Orthorhombic ScAg2FeF7 from first principles

The starting structure is that of Ag2NiInF7 (Imma), with Ni replaced by Fe, and In replaced by Sc.

Method
VASP relaxed the atoms and the lattice in PBE+U, with PBE PAW potentials (F, Sc_sv, Fe_pv, Ag), a 520 eV cutoff, Gaussian smearing of 0.05 eV, U = 5.3 eV on Fe d and 4×4×4 k-points along the computed cell's own vectors. r2SCAN was run once at that geometry, with no U, from the same starting spins. The spins are collinear and spin–orbit coupling is left out, so no moment has an orbital part. An atom's moment is the part within a sphere round it, so the atoms' moments needn't add up to the cell's. In a test, such moments on V to Ni lay typically 0.2 to 0.4 μB from measured ordered moments. In a test, a search of spin orders like the one below ended with antiparallel spins for three in four known antiferromagnets, and with parallel ones for seven in eight ferromagnets.

Computing times, on virtual CPUs of a shared Intel Xeon server
Method | k-points | Work | Runs | Total CPU time
PBE+U (VASP) | 4×4×4 | 1 cell of 22 atoms, relaxed | 6 | 14 h
r2SCAN (VASP) | 4×4×4 | 1 cell of 22 atoms, fixed geometry | 1 | 3.2 h
A total includes any relaxation, mostly from another method's geometry, and further runs for band edges, spin states, other properties or references, whose cells and meshes can differ.

The PBE+U formation energy is against the pure elements, each relaxed by the same method but with no U on Fe. It includes the fitted corrections of Wang et al. (2021) that the Materials Project uses: −0.462 eV for each F and −2.256 eV for each Fe. In a test on known compounds, such values lay typically 0.05 eV per atom from measured enthalpies, and over 0.18 in one case of ten. It doesn't show whether the crystal is stable against other compounds.

Structure
The crystal is orthorhombic (Imma). Its 22-atom cell in extended XYZ format, in Å:
22
Lattice="-3.7871 5.4731 3.9848 3.7871 -5.4731 3.9848 3.7871 5.4731 -3.9848" pbc="T T T"
F 3.787 1.02 1.819
F 3.787 4.453 1.819
F 5.275 1.265 -0.528
F 2.299 4.208 -0.528
F 1.488 -1.265 3.457
F 2.299 1.265 -0.528
F 1.488 4.208 4.512
F 2.299 6.738 0.528
F 1.488 1.265 4.512
F -1.488 4.208 4.512
F 3.787 -2.737 2.685
F 0 4.453 2.166
F 0 1.02 2.166
F 0 8.21 1.299
Sc 3.787 0 0
Sc 0 0 3.985
Fe 1.894 2.737 -1.992
Fe 1.894 -2.737 1.992
Ag 0 5.473 0
Ag 0 0 0
Ag 1.894 2.737 1.992
Ag -1.894 2.737 1.992

Spin moments in μB, in the same order of atoms:
PBE+U: 0.00 0.00 −0.01 0.01 −0.01 0.01 0.01 −0.01 0.01 −0.01 0.00 0.00 0.00 0.00 0.00 0.00 3.78 −3.78 0.00 0.00 0.00 0.00
r2SCAN: 0.00 0.00 −0.02 0.02 −0.02 0.02 0.02 −0.02 0.02 −0.02 0.00 0.00 0.00 0.00 0.00 0.00 3.73 −3.74 0.00 0.00 0.00 0.00

Results
Property | Method and value
Net spin moment of the 22-atom cell | PBE+U gives 0.00 μB, r2SCAN gives 0.00 μB
Formation energy | PBE+U gives −2.705 eV/atom
Volume | PBE+U gives 15.02 Å³ per atom

In PBE+U the state given has antiparallel spins that cancel, and a gap at the computed k-points. Its spins started with sizes of 5 μB on Fe. The crystal was first relaxed from a start with parallel spins, and one other pattern of signs was then tried at that geometry. That lay 9 meV per atom of Fe below the first state, so it was relaxed in its turn and is the one given. The first had parallel spins, with a net moment of 8.00 μB for this cell. So small a difference leaves the true order open. The relaxation kept the symmetry of the atoms and their starting spins. Any distortions of under 0.02 Å were then averaged out.